Fe4Ni3 (I4mm)

The starting structure is that of Fe (Fm-3m), with 3/7 of the Fe replaced by Ni in one ordered arrangement.

We optimised the atoms and lattice with plane-wave PBEsol in Quantum ESPRESSO, keeping the symmetry. We then ran r2SCAN (VASP) and all-electron LDA (FLEUR) on the result. For comparison we relaxed it with the machine-learned potential SevenNet-l3i5.

Computing times, on virtual CPUs of a shared server
Method | k-points | One run
PBEsol (Quantum ESPRESSO) | 15×15×15 | 16 min on 16 CPUs
LDA (FLEUR) | 15×15×15 | not given
r2SCAN (VASP) | 15×15×15 | not given
SevenNet-l3i5 | n/a | under 1 s on 1 CPU
One run is the wall time to compute the 7-atom cell from scratch, at fixed geometry with those k-points, plus any analysis of its bands, orbitals and charges, which differs between methods.

The density of states is a broadened average over interpolated bands, and can be 20% or more from the value at the Fermi level itself. The spins were started parallel, and another order may lie lower. The k-mesh alone can make changes of about 3% in the density of states, so its trend here is hardly resolved.

The crystal is tetragonal, I4mm (No. 107), with a = 2.447 Å, c = 25.326 Å. Its sites are Fe 2a (0, 0, 0.5726), 2a (0, 0, 0.2814), 2a (0, 0, 0.8567), 2a (0, 0, 0.4324); Ni 2a (0, 0, 0.0026), 2a (0, 0, 0.1423), 2a (0, 0, 0.7119).

Property | Method and value
Formation energy (eV/atom) | SevenNet-l3i5 gives −0.031
Spin moment per atom (μB) | PBEsol gives 1.67, r2SCAN gives 1.83, LDA gives 1.52
Volume per atom (Å³) | PBEsol gives 10.83, SevenNet-l3i5 gives 11.38
Bulk modulus (GPa) | SevenNet-l3i5 gives 156
Density of states at E_F (states/eV per atom) | PBEsol gives 0.79, r2SCAN gives 0.63, LDA gives 1.05

It has no band gap in PBEsol, and the states at the Fermi level are mainly Fe d and Ni d. The force field EAM disagrees on the bulk modulus, giving 202 GPa.

At 0 K, SevenNet-l3i5 finds no imaginary vibration at the zone centre.